Relaxed structures: CuNb2Se6

In CuNb2Se6, every Nb atom was replaced by V or Sb. Each began in the structure of CuNb2Se6, and the atoms and the lattice relaxed within its symmetry.

CuNb2Se6 (C2/m), relaxed in r2SCAN+rVV10 (VASP):
{"group": "C2/m", "cell": {"a": 12.674, "b": 3.391, "c": 10.532, "beta": 118.28}, "sites": [["Cu", "2a", 0, 0, 0], ["Nb", "4i", 0.1804, 0.5, 0.288], ["Se", "4i", 0.0055, 0, 0.2295], ["Se", "4i", 0.1567, 0.5, 0.5349], ["Se", "4i", 0.2152, 0, 0.125]]}

CuNb2Se6 (C2/m), relaxed in rev-vdW-DF2 (VASP):
{"group": "C2/m", "cell": {"a": 12.595, "b": 3.383, "c": 10.536, "beta": 118.54}, "sites": [["Cu", "2a", 0, 0, 0], ["Nb", "4i", 0.1791, 0.5, 0.2863], ["Se", "4i", 0.0028, 0, 0.2299], ["Se", "4i", 0.1554, 0.5, 0.5336], ["Se", "4i", 0.219, 0, 0.1261]]}

CuV2Se6 (C2/m), relaxed in rev-vdW-DF2 (VASP):
{"group": "C2/m", "cell": {"a": 12.315, "b": 3.243, "c": 10.175, "beta": 117.36}, "sites": [["Cu", "2a", 0, 0, 0], ["Se", "4i", 0.0063, 0, 0.2385], ["Se", "4i", 0.1613, 0.5, 0.5389], ["Se", "4i", 0.2189, 0, 0.1313], ["V", "4i", 0.1762, 0.5, 0.2876]]}

CuSb2Se6 (C2/m), unstable to distortion according to a learned potential, relaxed in rev-vdW-DF2 (VASP):
{"group": "C2/m", "cell": {"a": 11.921, "b": 3.796, "c": 10.234, "beta": 102.95}, "sites": [["Cu", "2a", 0, 0, 0], ["Sb", "4i", 0.1902, 0.5, 0.3261], ["Se", "4i", 0.013, 0, 0.237], ["Se", "4i", 0.1336, 0.5, 0.5659], ["Se", "4i", 0.2074, 0, 0.0647]]}

CuV2Se6 (C2/m), held on the lattice of CuNb2Se6, relaxed in r2SCAN+rVV10 (VASP):
{"group": "C2/m", "cell": {"a": 12.674, "b": 3.391, "c": 10.532, "beta": 118.28}, "sites": [["Cu", "2a", 0, 0, 0], ["Se", "4i", 0.0127, 0, 0.2329], ["Se", "4i", 0.1655, 0.5, 0.5366], ["Se", "4i", 0.2137, 0, 0.1387], ["V", "4i", 0.1803, 0.5, 0.2934]]}

CuV2Se6 (C2/m), held on the lattice of CuNb2Se6, relaxed in rev-vdW-DF2 (VASP):
{"group": "C2/m", "cell": {"a": 12.595, "b": 3.383, "c": 10.536, "beta": 118.53}, "sites": [["Cu", "2a", 0, 0, 0], ["Se", "4i", 0.0111, 0, 0.2339], ["Se", "4i", 0.1636, 0.5, 0.5348], ["Se", "4i", 0.2175, 0, 0.1395], ["V", "4i", 0.1797, 0.5, 0.2918]]}
